Relaxed structures: C5H10N10O2

In C5H10N10O2, every O atom was replaced by S, Se or Te. Each began in the structure of C5H10N10O2, and the atoms and the lattice relaxed within its symmetry.

C5H10N10O2 (P-1), relaxed in r2SCAN+D3(BJ) (doubtful: two programs disagree under rVV10):
{"group": "P-1", "cell": {"a": 7.17, "b": 7.873, "c": 10.11, "alpha": 104.07, "beta": 94.1, "gamma": 97.74}, "sites": [["C", "2i", 0.0783, 0.0099, 0.1909], ["C", "2i", 0.1913, 0.1839, 0.1858], ["C", "2i", 0.2763, 0.6626, 0.7669], ["C", "2i", 0.4147, 0.187, 0.6051], ["C", "2i", 0.4841, 0.6434, 0.7742], ["H", "2i", 0.0714, 0.9815, 0.827], ["H", "2i", 0.1049, 0.9832, 0.291], ["H", "2i", 0.1504, 0.292, 0.2619], ["H", "2i", 0.1709, 0.2081, 0.0848], ["H", "2i", 0.191, 0.5333, 0.7547], ["H", "2i", 0.2482, 0.7526, 0.8609], ["H", "2i", 0.415, 0.1581, 0.313], ["H", "2i", 0.4407, 0.0821, 0.148], ["H", "2i", 0.4759, 0.3991, 0.1345], ["H", "2i", 0.4836, 0.4512, 0.316], ["N", "2i", 0.1249, 0.8666, 0.0803], ["N", "2i", 0.1406, 0.7253, 0.1065], ["N", "2i", 0.1614, 0.5882, 0.1156], ["N", "2i", 0.1661, 0.5824, 0.4255], ["N", "2i", 0.1946, 0.6514, 0.5389], ["N", "2i", 0.2189, 0.7445, 0.6566], ["N", "2i", 0.3746, 0.2265, 0.504], ["N", "2i", 0.3907, 0.1816, 0.8229], ["N", "2i", 0.3965, 0.184, 0.218], ["N", "2i", 0.4756, 0.1297, 0.7092], ["O", "2i", 0.2758, 0.2867, 0.8324], ["O", "2i", 0.4353, 0.1159, 0.9193]]}

C5H10N10O2 (P-1), relaxed in rVV10 (doubtful: two programs disagree under rVV10):
{"group": "P-1", "cell": {"a": 7.161, "b": 7.873, "c": 10.208, "alpha": 105.28, "beta": 94.28, "gamma": 97.12}, "sites": [["C", "2i", 0.0775, 0.0062, 0.1896], ["C", "2i", 0.1896, 0.1813, 0.1854], ["C", "2i", 0.2737, 0.6604, 0.7627], ["C", "2i", 0.4113, 0.1874, 0.6053], ["C", "2i", 0.4837, 0.6421, 0.7705], ["H", "2i", 0.0734, 0.9852, 0.8284], ["H", "2i", 0.1048, 0.9816, 0.2899], ["H", "2i", 0.1468, 0.2915, 0.2617], ["H", "2i", 0.1688, 0.2039, 0.0844], ["H", "2i", 0.1895, 0.5289, 0.7469], ["H", "2i", 0.2431, 0.7495, 0.8584], ["H", "2i", 0.4154, 0.1579, 0.3141], ["H", "2i", 0.444, 0.0793, 0.1486], ["H", "2i", 0.4755, 0.4005, 0.1389], ["H", "2i", 0.4826, 0.4539, 0.3206], ["N", "2i", 0.1246, 0.8582, 0.0784], ["N", "2i", 0.1423, 0.7166, 0.1053], ["N", "2i", 0.1593, 0.585, 0.4196], ["N", "2i", 0.1648, 0.5783, 0.1145], ["N", "2i", 0.189, 0.6522, 0.535], ["N", "2i", 0.2143, 0.7447, 0.6548], ["N", "2i", 0.372, 0.2265, 0.5042], ["N", "2i", 0.3871, 0.1854, 0.8238], ["N", "2i", 0.3973, 0.1831, 0.2191], ["N", "2i", 0.4721, 0.1296, 0.7087], ["O", "2i", 0.2715, 0.2947, 0.8349], ["O", "2i", 0.432, 0.1186, 0.9204]]}

C5H10N10O2 (P-1), relaxed in HSE06+D3(BJ):
{"group": "P-1", "cell": {"a": 7.415, "b": 7.999, "c": 10.19, "alpha": 105.75, "beta": 95.22, "gamma": 96.02}, "sites": [["C", "2i", 0.0878, 0.0094, 0.1948], ["C", "2i", 0.1918, 0.1767, 0.1848], ["C", "2i", 0.2995, 0.6685, 0.7751], ["C", "2i", 0.4228, 0.1869, 0.6062], ["C", "2i", 0.4989, 0.3484, 0.2225], ["H", "2i", 0.0576, 0.9799, 0.8191], ["H", "2i", 0.1212, 0.9912, 0.2962], ["H", "2i", 0.1499, 0.2882, 0.2574], ["H", "2i", 0.1679, 0.1911, 0.0818], ["H", "2i", 0.2244, 0.5403, 0.766], ["H", "2i", 0.2752, 0.7595, 0.8706], ["H", "2i", 0.4116, 0.1638, 0.3158], ["H", "2i", 0.4365, 0.0767, 0.1523], ["H", "2i", 0.4513, 0.3851, 0.1313], ["H", "2i", 0.471, 0.4466, 0.313], ["N", "2i", 0.1279, 0.861, 0.0859], ["N", "2i", 0.1352, 0.723, 0.1139], ["N", "2i", 0.1469, 0.5894, 0.1272], ["N", "2i", 0.1722, 0.5702, 0.4374], ["N", "2i", 0.203, 0.6453, 0.5493], ["N", "2i", 0.2294, 0.7418, 0.6664], ["N", "2i", 0.3868, 0.1752, 0.8176], ["N", "2i", 0.3893, 0.2276, 0.5067], ["N", "2i", 0.3905, 0.1808, 0.2189], ["N", "2i", 0.4774, 0.1292, 0.7098], ["O", "2i", 0.271, 0.2748, 0.8239], ["O", "2i", 0.4273, 0.1108, 0.9123]]}

C5H10N10S2 (P-1), relaxed in rVV10 (doubtful: two programs disagree under rVV10):
{"group": "P-1", "cell": {"a": 7.498, "b": 8.318, "c": 10.968, "alpha": 71.83, "beta": 76.91, "gamma": 84.64}, "sites": [["C", "2i", 0.1106, 0.0183, 0.8033], ["C", "2i", 0.1736, 0.1903, 0.7948], ["C", "2i", 0.3453, 0.6615, 0.231], ["C", "2i", 0.4413, 0.1917, 0.3967], ["C", "2i", 0.4535, 0.3598, 0.7599], ["H", "2i", 0.0385, 0.9747, 0.1891], ["H", "2i", 0.1207, 0.2892, 0.7182], ["H", "2i", 0.1272, 0.2164, 0.8893], ["H", "2i", 0.1759, 0.9807, 0.7157], ["H", "2i", 0.2948, 0.5391, 0.2354], ["H", "2i", 0.3291, 0.7546, 0.138], ["H", "2i", 0.3742, 0.3958, 0.8449], ["H", "2i", 0.4227, 0.1857, 0.6655], ["H", "2i", 0.4318, 0.4574, 0.6701], ["H", "2i", 0.4359, 0.0938, 0.8238], ["N", "2i", 0.1522, 0.8917, 0.924], ["N", "2i", 0.1607, 0.5619, 0.5581], ["N", "2i", 0.1903, 0.7447, 0.9225], ["N", "2i", 0.1995, 0.633, 0.4481], ["N", "2i", 0.227, 0.728, 0.3341], ["N", "2i", 0.2296, 0.6039, 0.9383], ["N", "2i", 0.324, 0.1741, 0.2275], ["N", "2i", 0.3792, 0.1978, 0.7602], ["N", "2i", 0.4522, 0.2297, 0.4895], ["N", "2i", 0.4642, 0.1416, 0.2913], ["S", "2i", 0.1259, 0.2685, 0.28], ["S", "2i", 0.3634, 0.1086, 0.0912]]}

C5H10N10S2 (P-1), relaxed in HSE06+D3(BJ):
{"group": "P-1", "cell": {"a": 7.581, "b": 8.345, "c": 11.0, "alpha": 72.44, "beta": 77.38, "gamma": 85.73}, "sites": [["C", "2i", 0.1143, 0.0167, 0.805], ["C", "2i", 0.1822, 0.1852, 0.7971], ["C", "2i", 0.3435, 0.6703, 0.2314], ["C", "2i", 0.437, 0.1879, 0.4015], ["C", "2i", 0.4581, 0.3491, 0.7633], ["H", "2i", 0.0323, 0.9749, 0.1856], ["H", "2i", 0.1319, 0.2835, 0.722], ["H", "2i", 0.1388, 0.2114, 0.8903], ["H", "2i", 0.1728, 0.9812, 0.7169], ["H", "2i", 0.2931, 0.5496, 0.2339], ["H", "2i", 0.3259, 0.7629, 0.141], ["H", "2i", 0.3839, 0.3837, 0.8485], ["H", "2i", 0.4224, 0.179, 0.6695], ["H", "2i", 0.4347, 0.4461, 0.6764], ["H", "2i", 0.4366, 0.0881, 0.8243], ["N", "2i", 0.1569, 0.8916, 0.921], ["N", "2i", 0.1713, 0.5588, 0.5503], ["N", "2i", 0.1889, 0.7484, 0.9162], ["N", "2i", 0.2061, 0.6355, 0.445], ["N", "2i", 0.2221, 0.6122, 0.9251], ["N", "2i", 0.2332, 0.7327, 0.3352], ["N", "2i", 0.3251, 0.1742, 0.2327], ["N", "2i", 0.3823, 0.1907, 0.7629], ["N", "2i", 0.4438, 0.2219, 0.4952], ["N", "2i", 0.4598, 0.1416, 0.2953], ["S", "2i", 0.1344, 0.2656, 0.2845], ["S", "2i", 0.3608, 0.1142, 0.0974]]}
